Relaxed structures: WCo3

In WCo3, every W atom was replaced by Mn, Fe or Ta. Each began in the structure of WCo3, and the atoms and the lattice relaxed within its symmetry.

WCo3 (P63/mmc), spin-polarized, relaxed in r2SCAN:
{"group": "P6_3/mmc", "cell": {"a": 5.053, "c": 4.109}, "sites": [["Co", "6h", 0.1628, 0.3257, 0.25], ["W", "2d", "1/3", "2/3", 0.75]]}

WCo3 (P63/mmc), spin-polarized, relaxed in HISS (doubtful):
{"group": "P6_3/mmc", "cell": {"a": 5.362, "c": 4.232}, "sites": [["Co", "6h", 0.1664, 0.3329, 0.25], ["W", "2d", "1/3", "2/3", 0.75]]}

MnCo3 (P63/mmc), spin-polarized, relaxed in HSE06:
{"group": "P6_3/mmc", "cell": {"a": 5.159, "c": 4.516}, "sites": [["Co", "6h", 0.1628, 0.3256, 0.25], ["Mn", "2d", "1/3", "2/3", 0.75]]}

MnCo3 (P63/mmc), spin-polarized, relaxed in HISS:
{"group": "P6_3/mmc", "cell": {"a": 5.178, "c": 4.538}, "sites": [["Co", "6h", 0.1626, 0.3252, 0.25], ["Mn", "2d", "1/3", "2/3", 0.75]]}

FeCo3 (P63/mmc), spin-polarized, relaxed in HSE06:
{"group": "P6_3/mmc", "cell": {"a": 5.054, "c": 4.461}, "sites": [["Co", "6h", 0.1669, 0.3337, 0.25], ["Fe", "2d", "1/3", "2/3", 0.75]]}

FeCo3 (P63/mmc), spin-polarized, relaxed in HISS:
{"group": "P6_3/mmc", "cell": {"a": 5.079, "c": 4.488}, "sites": [["Co", "6h", 0.1662, 0.3324, 0.25], ["Fe", "2d", "1/3", "2/3", 0.75]]}

TaCo3 (P63/mmc), relaxed in HISS:
{"group": "P6_3/mmc", "cell": {"a": 5.075, "c": 4.072}, "sites": [["Co", "6h", 0.1568, 0.3136, 0.25], ["Ta", "2d", "1/3", "2/3", 0.75]]}

MnCo3 (P63/mmc), held on the lattice of WCo3, spin-polarized, relaxed in r2SCAN:
{"group": "P6_3/mmc", "cell": {"a": 5.053, "c": 4.109}, "sites": [["Co", "6h", 0.1651, 0.3301, 0.25], ["Mn", "2d", "1/3", "2/3", 0.75]]}

MnCo3 (P63/mmc), held on the lattice of WCo3, spin-polarized, relaxed in PBEsol (doubtful):
{"group": "P6_3/mmc", "cell": {"a": 5.046, "c": 4.045}, "sites": [["Co", "6h", 0.1649, 0.3298, 0.25], ["Mn", "2d", "1/3", "2/3", 0.75]]}

MnCo3 (P63/mmc), held on the lattice of WCo3, spin-polarized, relaxed in HSE06:
{"group": "P6_3/mmc", "cell": {"a": 5.04, "c": 4.198}, "sites": [["Co", "6h", 0.1615, 0.323, 0.25], ["Mn", "2d", "1/3", "2/3", 0.75]]}

MnCo3 (P63/mmc), held on the lattice of WCo3, spin-polarized, relaxed in HISS (doubtful: a control may not isolate what it is meant to, or may not be quite as described):
{"group": "P6_3/mmc", "cell": {"a": 5.146, "c": 4.25}, "sites": [["Co", "6h", 0.1619, 0.3237, 0.25], ["Mn", "2d", "1/3", "2/3", 0.75]]}
